Relaxed structures: CuH6N2Br

In CuH6N2Br, one N atom in 12 was replaced by P, Ge or As. All runs used one cell of 60 atoms, in which the atoms and the lattice relaxed.

CuH6N2Br (C2/c), relaxed in rVV10 (our DFT code):
{"group": "C2/c", "cell": {"a": 6.85, "b": 12.61, "c": 5.716, "beta": 113.62}, "sites": [["Br", "4e", 0, 0.3657, 0.25], ["Cu", "4a", 0, 0, 0], ["H", "8f", 0.103, 0.1914, 0.0926], ["H", "8f", 0.2093, 0.3861, 0.7124], ["H", "8f", 0.2312, 0.3715, 0.0118], ["N", "8f", 0.1826, 0.1211, 0.1]]}

CuH6N2Br (C2/c), relaxed in optPBE-vdW (VASP):
{"group": "C2/c", "cell": {"a": 6.899, "b": 12.799, "c": 5.792, "beta": 113.85}, "sites": [["Br", "4e", 0, 0.3645, 0.25], ["Cu", "4a", 0, 0, 0], ["H", "8f", 0.101, 0.1892, 0.0884], ["H", "8f", 0.2117, 0.3861, 0.7158], ["H", "8f", 0.2327, 0.3727, 0.0109], ["N", "8f", 0.1812, 0.1202, 0.0984]]}

CuH6N2Br (C2/c), relaxed in HSE06+D3(BJ) (our DFT code):
{"group": "C2/c", "cell": {"a": 6.711, "b": 12.57, "c": 5.732, "beta": 113.9}, "sites": [["Br", "4e", 0, 0.3655, 0.25], ["Cu", "4a", 0, 0, 0], ["H", "8f", 0.1023, 0.1907, 0.093], ["H", "8f", 0.2082, 0.3861, 0.7126], ["H", "8f", 0.2289, 0.3714, 0.0074], ["N", "8f", 0.1831, 0.1211, 0.1015]]}

P substituting for N in CuH6N2Br (C2/c), 1 in 12, relaxed in rVV10 (our DFT code):
60
Lattice="-1.1201 -6.5153 -5.4491 -0.9295 6.1948 -5.0917 9.415 -0.0113 -4.9919" pbc="T T T"
Cu 6.289 -0.21 -12.927
H 6.634 -2.634 -12.329
N 7.192 -1.765 -12.282
H 3.526 -1.679 -11.885
H 7.446 -1.639 -11.286
H 4.364 -2.652 -10.863
N 3.834 -1.767 -10.901
H 7.811 3.485 -10.451
N 7.265 4.359 -10.513
Cu 4.823 -0.22 -10.364
H 6.716 1.379 -10.36
H 2.985 -1.874 -10.322
Cu 8.293 5.936 -10.104
H 6.422 4.286 -9.919
N 5.861 1.283 -9.787
H 5.328 2.166 -9.825
H 6.014 -4.926 -9.435
H 2.307 1.21 -9.331
Br 0.746 -1.974 -9.141
H -0.785 1.711 -9.036
Br 7.886 -1.688 -8.851
H 6.167 1.186 -8.804
Br 4.215 4.396 -8.828
N 6.308 -4.844 -8.445
H 6.873 -3.979 -8.388
N 2.542 1.322 -8.331
H 3.015 2.24 -8.264
H 5.445 -4.702 -7.89
H -1.347 -1.896 -7.821
Cu 3.666 -0.105 -7.752
H 1.66 1.36 -7.792
H 5.697 -1.527 -7.719
H 2.038 4.452 -7.667
H 8.683 1.537 -7.613
H 4.378 -2.445 -7.24
N 4.816 -1.51 -7.176
H 0.646 3.661 -7.155
N 1.173 4.549 -7.107
Br 3.43 -4.647 -6.702
H 1.2 -1.568 -6.682
Br -0.456 1.458 -6.497
H 7.896 -1.775 -6.411
Br 6.559 1.664 -6.348
H 5.062 -1.391 -6.179
H 1.461 4.643 -6.117
H -0.585 -3.845 -5.891
H 1.225 -5.049 -5.779
H 2.078 -2.527 -5.678
N 1.516 -1.662 -5.701
P -0.095 -5.01 -5.245
H 4.327 1.546 -5.158
H 0.671 -1.795 -5.121
Cu 2.496 -0.116 -5.13
N 3.487 1.423 -4.567
H 2.95 2.304 -4.581
H -0.118 1.336 -4.158
H 3.825 1.324 -3.594
N 0.143 1.433 -3.16
H 0.687 2.309 -3.099
Cu 1.071 -0.141 -2.596

P substituting for N in CuH6N2Br (C2/c), 1 in 12, relaxed in optPBE-vdW (VASP):
60
Lattice="-1.1107 -6.6122 -5.5329 -0.9277 6.2691 -5.1474 9.509 -0.0269 -5.0858" pbc="T T T"
Cu 6.373 -0.237 -13.129
H 6.731 -2.665 -12.542
N 7.286 -1.797 -12.49
H 3.601 -1.724 -12.035
H 7.543 -1.677 -11.495
N 3.907 -1.807 -11.052
H 4.44 -2.688 -11.006
N 7.351 4.41 -10.677
H 7.903 3.543 -10.606
H 3.057 -1.913 -10.477
Cu 4.898 -0.251 -10.515
H 6.79 1.36 -10.512
Cu 8.372 6.003 -10.271
H 6.509 4.334 -10.084
H 5.401 2.142 -9.987
N 5.935 1.263 -9.941
H 6.081 -5.019 -9.569
H 2.361 1.202 -9.45
Br 0.775 -2.033 -9.27
H -0.775 1.687 -9.173
Br 7.96 -1.748 -9.004
H 6.241 1.172 -8.959
Br 4.275 4.425 -8.945
N 6.378 -4.941 -8.582
H 6.94 -4.076 -8.522
N 2.594 1.311 -8.451
H 3.067 2.227 -8.378
H 5.517 -4.803 -8.024
H -1.348 -1.908 -7.935
Cu 3.717 -0.125 -7.867
H 1.712 1.35 -7.916
H 5.747 -1.558 -7.826
H 8.787 1.515 -7.755
H 2.066 4.52 -7.749
H 4.428 -2.472 -7.352
N 4.867 -1.539 -7.285
H 0.676 3.729 -7.243
N 1.202 4.617 -7.192
Br 3.479 -4.72 -6.815
H 1.228 -1.585 -6.752
Br -0.432 1.491 -6.575
H 7.98 -1.807 -6.518
Br 6.649 1.672 -6.446
H 5.114 -1.421 -6.289
H 1.489 4.71 -6.203
H -0.554 -3.936 -5.975
H 1.238 -5.156 -5.845
N 1.546 -1.677 -5.774
H 2.107 -2.541 -5.745
P -0.083 -5.103 -5.326
H 0.702 -1.809 -5.194
Cu 2.534 -0.125 -5.207
H 4.37 1.542 -5.236
H 2.994 2.299 -4.665
N 3.531 1.42 -4.647
H -0.104 1.332 -4.203
H 3.868 1.321 -3.675
N 0.154 1.428 -3.205
H 0.695 2.304 -3.139
Cu 1.093 -0.145 -2.631

P substituting for N in CuH6N2Br (C2/c), 1 in 12, relaxed in HSE06+D3(BJ) (our DFT code):
60
Lattice="-1.045 -6.501 -5.4438 -0.8592 6.1765 -5.0828 9.2676 -0.0113 -5.0864" pbc="T T T"
Cu 6.307 -0.195 -12.997
H 6.621 -2.613 -12.425
N 7.174 -1.757 -12.37
H 3.567 -1.705 -11.927
H 7.426 -1.641 -11.385
N 3.866 -1.783 -10.952
H 4.395 -2.653 -10.902
H 7.739 3.476 -10.551
N 7.186 4.33 -10.621
H 3.023 -1.889 -10.386
Cu 4.815 -0.225 -10.424
H 6.681 1.365 -10.399
Cu 8.17 5.921 -10.231
H 6.352 4.25 -10.036
H 5.303 2.139 -9.892
N 5.832 1.27 -9.84
H 5.97 -4.898 -9.492
H 2.339 1.222 -9.352
Br 0.832 -1.963 -9.147
Br 7.8 -1.688 -8.95
H -0.659 1.632 -9.012
H 6.126 1.181 -8.866
Br 4.205 4.38 -8.878
N 6.265 -4.821 -8.515
H 6.821 -3.966 -8.456
N 2.572 1.33 -8.364
H 3.047 2.231 -8.296
H 5.414 -4.686 -7.96
H -1.227 -1.883 -7.808
H 5.643 -1.552 -7.769
Cu 3.66 -0.109 -7.795
H 1.699 1.374 -7.833
H 8.576 1.552 -7.724
H 2.072 4.45 -7.653
H 4.334 -2.447 -7.291
N 4.775 -1.527 -7.231
H 0.697 3.67 -7.149
N 1.216 4.548 -7.102
Br 3.437 -4.664 -6.731
H 1.244 -1.573 -6.684
H 7.755 -1.796 -6.517
Br -0.381 1.465 -6.487
Br 6.508 1.64 -6.405
H 5.022 -1.41 -6.247
H 1.499 4.646 -6.124
H 1.249 -5.041 -5.778
H -0.548 -3.827 -5.822
H 2.101 -2.513 -5.673
N 1.548 -1.658 -5.713
P -0.057 -5.007 -5.238
H 4.303 1.544 -5.18
H 0.708 -1.782 -5.146
Cu 2.51 -0.118 -5.147
N 3.471 1.425 -4.599
H 2.939 2.294 -4.622
H -0.075 1.359 -4.154
H 3.802 1.333 -3.636
N 0.176 1.448 -3.165
H 0.718 2.309 -3.094
Cu 1.061 -0.136 -2.609

Ge substituting for N in CuH6N2Br (C2/c), 1 in 12, spin-polarized, relaxed in rVV10 (our DFT code):
60
Lattice="-1.2018 -6.6334 -5.3936 -1.0766 6.229 -4.9256 9.4765 -0.0918 -4.6953" pbc="T T T"
Cu 6.49 -0.188 -12.565
H 6.627 -2.661 -11.973
N 7.229 -1.827 -11.892
H 3.457 -1.794 -11.591
H 7.442 -1.725 -10.882
H 4.334 -2.735 -10.567
N 3.778 -1.866 -10.61
Cu 4.658 -0.257 -10.057
H 2.923 -2.012 -10.044
H 6.528 1.353 -9.947
N 7.044 4.309 -9.929
H 7.538 3.41 -9.837
Cu 8.208 5.868 -9.663
H 5.106 2.109 -9.457
N 5.658 1.241 -9.398
H 6.204 4.299 -9.329
H 6.268 -4.953 -9.207
H -0.261 1.546 -9.168
H 2.072 1.04 -9
Br 0.743 -2.229 -8.903
Br 7.835 -1.642 -8.437
H 5.947 1.153 -8.408
Br 3.858 4.282 -8.449
N 6.607 -4.873 -8.232
H 7.167 -4.003 -8.191
N 2.299 1.147 -7.997
H 2.727 2.085 -7.915
H -1.352 -1.942 -7.673
H 5.761 -4.741 -7.646
H 5.627 -1.515 -7.455
Cu 3.504 -0.223 -7.454
H 1.404 1.149 -7.478
H 1.696 4.367 -7.362
H 8.592 1.417 -7.285
H 4.371 -2.528 -7.01
N 4.741 -1.564 -6.921
H 0.276 3.603 -6.894
N 0.823 4.479 -6.816
H 1.029 -5.04 -6.66
Br 3.758 -4.816 -6.479
H 1.229 -1.74 -6.446
Br -0.82 1.427 -6.399
H 7.809 -1.88 -5.99
Br 6.474 1.686 -6.046
H 4.98 -1.464 -5.92
H -0.881 -3.781 -5.798
H 1.118 4.548 -5.825
Ge -0.012 -5.043 -5.502
N 1.459 -1.778 -5.437
H 1.983 -2.657 -5.314
H 0.557 -1.878 -4.937
Cu 2.458 -0.257 -4.82
H 4.286 1.41 -4.839
N 3.462 1.266 -4.229
H 2.941 2.159 -4.192
H -0.297 1.235 -4.122
H 3.845 1.132 -3.277
N -0.016 1.361 -3.133
H 0.546 2.226 -3.085
Cu 0.905 -0.197 -2.454

Ge substituting for N in CuH6N2Br (C2/c), 1 in 12, spin-polarized, relaxed in optPBE-vdW (VASP):
60
Lattice="-1.1762 -6.7413 -5.4801 -1.0648 6.3116 -4.9792 9.5628 -0.1119 -4.8118" pbc="T T T"
Cu 6.637 -0.204 -12.805
H 6.749 -2.681 -12.19
N 7.358 -1.853 -12.11
H 3.529 -1.833 -11.76
H 7.568 -1.746 -11.103
N 3.846 -1.9 -10.778
H 4.408 -2.763 -10.729
H 2.993 -2.049 -10.214
Cu 4.715 -0.273 -10.231
H 6.599 1.335 -10.129
N 7.146 4.343 -10.068
H 7.64 3.449 -9.957
Cu 8.317 5.915 -9.831
N 5.735 1.224 -9.573
H 5.182 2.089 -9.638
H 6.31 4.343 -9.463
H 6.381 -5.059 -9.396
H -0.228 1.504 -9.318
H 2.139 1.033 -9.13
Br 0.777 -2.297 -9.05
Br 7.95 -1.708 -8.579
H 6.029 1.141 -8.587
Br 3.892 4.337 -8.587
N 6.721 -4.979 -8.423
H 7.276 -4.108 -8.378
N 2.368 1.139 -8.129
H 2.795 2.076 -8.043
H 5.878 -4.852 -7.835
H -1.312 -1.96 -7.772
H 5.698 -1.539 -7.576
Cu 3.574 -0.241 -7.584
H 1.476 1.138 -7.609
H 1.697 4.426 -7.469
H 8.671 1.395 -7.433
H 4.447 -2.553 -7.141
N 4.811 -1.589 -7.047
H 0.284 3.658 -6.996
N 0.829 4.533 -6.915
H 1.071 -5.166 -6.746
Br 3.865 -4.9 -6.613
H 1.262 -1.76 -6.522
Br -0.793 1.431 -6.473
Br 6.529 1.724 -6.179
H 7.894 -1.948 -6.072
H 5.044 -1.49 -6.045
H -0.84 -3.908 -5.902
H 1.131 4.597 -5.927
Ge 0.022 -5.167 -5.602
N 1.503 -1.8 -5.518
H 2.039 -2.671 -5.402
H 0.612 -1.909 -5.007
Cu 2.502 -0.267 -4.904
H 4.319 1.418 -4.926
N 3.496 1.271 -4.317
H 2.97 2.159 -4.285
H -0.297 1.232 -4.151
H 3.878 1.14 -3.366
N -0.024 1.356 -3.161
H 0.542 2.215 -3.108
Cu 0.88 -0.223 -2.487

Ge substituting for N in CuH6N2Br (C2/c), 1 in 12, spin-polarized, relaxed in r2SCAN+D3(BJ) (our DFT code):
60
Lattice="-1.2668 -6.6041 -5.2872 -1.0863 6.197 -4.8338 9.4198 -0.051 -4.5255" pbc="T T T"
Cu 6.485 -0.09 -12.251
H 6.51 -2.557 -11.663
N 7.131 -1.75 -11.586
H 3.378 -1.733 -11.318
H 7.346 -1.65 -10.588
H 4.253 -2.645 -10.291
N 3.694 -1.791 -10.346
H 2.843 -1.951 -9.797
Cu 4.516 -0.172 -9.808
H 6.374 1.408 -9.704
N 6.955 4.335 -9.553
H 7.432 3.448 -9.401
Cu 8.12 5.877 -9.393
H 4.974 2.153 -9.199
N 5.521 1.293 -9.148
H -0.282 1.438 -9.085
H 6.259 -4.846 -8.969
H 6.118 4.361 -8.966
Br 0.646 -2.21 -8.753
H 1.994 1.031 -8.767
H 5.827 1.207 -8.174
Br 3.703 4.3 -8.239
Br 7.878 -1.581 -8.143
N 6.609 -4.769 -8.009
H 7.169 -3.912 -7.97
N 2.223 1.13 -7.774
H 2.624 2.068 -7.684
H -1.407 -1.937 -7.527
H 5.775 -4.636 -7.424
H 5.594 -1.417 -7.297
Cu 3.458 -0.196 -7.271
H 1.338 1.106 -7.259
H 1.519 4.307 -7.257
H 8.509 1.486 -7.083
H 4.375 -2.456 -6.872
N 4.718 -1.494 -6.771
H 0.097 3.573 -6.811
N 0.657 4.425 -6.713
H 0.96 -5.138 -6.623
Br 3.741 -4.735 -6.315
H 1.225 -1.76 -6.308
Br -0.948 1.382 -6.315
H -0.856 -3.815 -5.764
H 4.954 -1.405 -5.779
Br 6.416 1.713 -5.842
H 7.735 -1.881 -5.697
H 0.961 4.467 -5.734
Ge -0.055 -5.096 -5.468
N 1.495 -1.819 -5.32
H 2.051 -2.674 -5.248
H 0.623 -1.97 -4.803
Cu 2.448 -0.301 -4.695
H 4.204 1.396 -4.694
N 3.379 1.238 -4.105
H -0.331 1.253 -4.071
H 2.853 2.116 -4.082
H 3.753 1.119 -3.158
N -0.052 1.377 -3.093
H 0.521 2.221 -3.038
Cu 0.791 -0.206 -2.415

As substituting for N in CuH6N2Br (C2/c), 1 in 12, relaxed in rVV10 (our DFT code):
60
Lattice="-1.1697 -6.5426 -5.4868 -0.9345 6.1714 -5.0717 9.4725 0.0003 -4.9606" pbc="T T T"
Cu 6.313 -0.238 -12.924
H 6.656 -2.662 -12.316
N 7.21 -1.791 -12.27
H 3.531 -1.714 -11.885
H 7.461 -1.66 -11.273
H 4.352 -2.689 -10.852
N 3.829 -1.801 -10.897
N 7.239 4.314 -10.473
H 7.78 3.439 -10.405
H 2.97 -1.902 -10.331
Cu 4.821 -0.259 -10.348
H 6.727 1.325 -10.322
Cu 8.263 5.888 -10.067
H 6.39 4.249 -9.887
N 5.863 1.239 -9.761
H 5.336 2.123 -9.816
H 6.039 -4.925 -9.447
H 2.292 1.169 -9.326
Br 0.727 -2.033 -9.143
H -0.785 1.787 -9.021
Br 7.906 -1.677 -8.834
H 6.157 1.151 -8.774
Br 4.193 4.354 -8.777
N 6.342 -4.843 -8.46
H 6.909 -3.98 -8.405
N 2.512 1.283 -8.323
H 2.97 2.207 -8.248
H 5.481 -4.697 -7.901
H -1.382 -1.933 -7.834
H 1.622 1.305 -7.796
H 5.73 -1.493 -7.684
Cu 3.665 -0.118 -7.734
H 8.716 1.519 -7.615
H 2.013 4.406 -7.616
H 4.427 -2.435 -7.208
N 4.846 -1.491 -7.146
H 0.615 3.612 -7.125
N 1.14 4.502 -7.07
Br 3.487 -4.634 -6.713
H 1.206 -1.541 -6.682
Br -0.511 1.418 -6.51
H 7.887 -1.792 -6.395
Br 6.61 1.66 -6.316
H -0.58 -3.778 -6.066
H 5.084 -1.363 -6.148
H 1.416 4.597 -6.077
H 1.318 -5.086 -5.873
H 2.064 -2.518 -5.68
N 1.514 -1.646 -5.701
As -0.103 -5.014 -5.317
H 0.661 -1.775 -5.131
Cu 2.516 -0.123 -5.105
H 4.365 1.523 -5.118
N 3.526 1.399 -4.526
H 2.999 2.287 -4.522
H -0.136 1.3 -4.186
H 3.871 1.282 -3.557
N 0.122 1.402 -3.187
H 0.664 2.278 -3.125
Cu 1.045 -0.171 -2.602

As substituting for N in CuH6N2Br (C2/c), 1 in 12, relaxed in optPBE-vdW (VASP):
60
Lattice="-1.1618 -6.6423 -5.5648 -0.9293 6.2539 -5.1297 9.5616 -0.0081 -5.0537" pbc="T T T"
Cu 6.4 -0.25 -13.126
H 6.74 -2.68 -12.528
N 7.298 -1.813 -12.475
H 3.593 -1.742 -12.028
H 7.548 -1.69 -11.479
H 4.419 -2.712 -10.994
N 3.894 -1.827 -11.042
H 7.864 3.511 -10.555
N 7.316 4.379 -10.634
H 3.038 -1.93 -10.474
Cu 4.888 -0.276 -10.496
H 6.793 1.32 -10.48
Cu 8.333 5.972 -10.238
H 5.405 2.111 -9.969
H 6.471 4.311 -10.045
N 5.934 1.23 -9.914
H 6.114 -5.005 -9.58
H 2.352 1.175 -9.437
Br 0.756 -2.091 -9.269
H -0.757 1.762 -9.162
Br 7.981 -1.732 -8.981
H 6.234 1.143 -8.93
Br 4.244 4.401 -8.891
N 6.417 -4.931 -8.594
H 6.984 -4.07 -8.533
N 2.571 1.287 -8.435
H 3.029 2.21 -8.357
H 5.559 -4.788 -8.033
H -1.385 -1.95 -7.945
H 1.682 1.313 -7.91
H 5.774 -1.523 -7.795
Cu 3.719 -0.125 -7.843
H 8.813 1.513 -7.756
H 2.03 4.477 -7.704
H 4.468 -2.455 -7.322
N 4.893 -1.515 -7.256
H 0.635 3.685 -7.213
N 1.158 4.575 -7.158
Br 3.544 -4.7 -6.815
H 1.237 -1.562 -6.749
Br -0.486 1.453 -6.586
H 7.957 -1.823 -6.496
Br 6.696 1.681 -6.412
H 5.133 -1.393 -6.26
H -0.522 -3.874 -6.159
H 1.435 4.671 -6.166
H 1.341 -5.225 -5.939
N 1.549 -1.659 -5.77
H 2.101 -2.528 -5.742
As -0.086 -5.122 -5.4
H 0.699 -1.789 -5.198
Cu 2.555 -0.127 -5.179
H 4.406 1.525 -5.193
N 3.569 1.402 -4.602
H 3.042 2.288 -4.602
H -0.128 1.294 -4.231
H 3.911 1.285 -3.634
N 0.129 1.397 -3.233
H 0.674 2.27 -3.172
Cu 1.051 -0.179 -2.638

As substituting for N in CuH6N2Br (C2/c), 1 in 12, relaxed in HSE06+D3(BJ) (our DFT code):
60
Lattice="-1.0958 -6.5244 -5.4751 -0.8581 6.1591 -5.0703 9.3102 0.0124 -5.0575" pbc="T T T"
Cu 6.338 -0.191 -12.984
H 6.619 -2.614 -12.408
N 7.181 -1.764 -12.355
H 3.552 -1.716 -11.925
H 7.432 -1.648 -11.369
H 4.368 -2.671 -10.9
N 3.846 -1.797 -10.949
N 7.154 4.313 -10.576
H 7.702 3.457 -10.503
H 2.999 -1.9 -10.387
Cu 4.8 -0.244 -10.411
H 6.679 1.33 -10.368
H 6.319 4.239 -9.993
H 5.303 2.112 -9.863
N 5.827 1.24 -9.811
H 6.004 -4.874 -9.494
H 2.323 1.192 -9.345
Br 0.802 -2.021 -9.152
H -0.662 1.725 -9.028
Br 7.834 -1.658 -8.919
H 6.12 1.149 -8.837
Br 4.168 4.355 -8.838
N 6.302 -4.797 -8.518
H 6.861 -3.944 -8.459
N 2.539 1.303 -8.354
H 2.997 2.213 -8.28
H 5.452 -4.659 -7.963
H -1.262 -1.927 -7.82
Cu 3.654 -0.11 -7.778
H 1.659 1.33 -7.834
H 5.667 -1.511 -7.745
H 8.596 1.559 -7.731
H 2.036 4.408 -7.615
H 4.37 -2.43 -7.274
N 4.795 -1.502 -7.21
H 0.655 3.626 -7.131
N 1.172 4.506 -7.077
Br 3.493 -4.646 -6.736
H 1.246 -1.548 -6.683
H 7.729 -1.795 -6.487
Br -0.445 1.425 -6.511
Br 6.556 1.647 -6.366
H 5.032 -1.384 -6.223
H 1.441 4.604 -6.095
H -0.522 -3.768 -6.028
H 1.334 -5.091 -5.875
H 2.101 -2.5 -5.684
N 1.553 -1.641 -5.713
As -0.064 -5.008 -5.323
H 0.711 -1.77 -5.147
Cu 8.986 -0.249 -5.131
Cu 2.532 -0.121 -5.123
H 4.334 1.533 -5.146
N 3.507 1.409 -4.559
H 2.982 2.284 -4.558
H -0.101 1.321 -4.188
H 3.848 1.297 -3.602
N 0.152 1.419 -3.2
H 0.7 2.278 -3.138
Cu 1.017 -0.169 -2.622
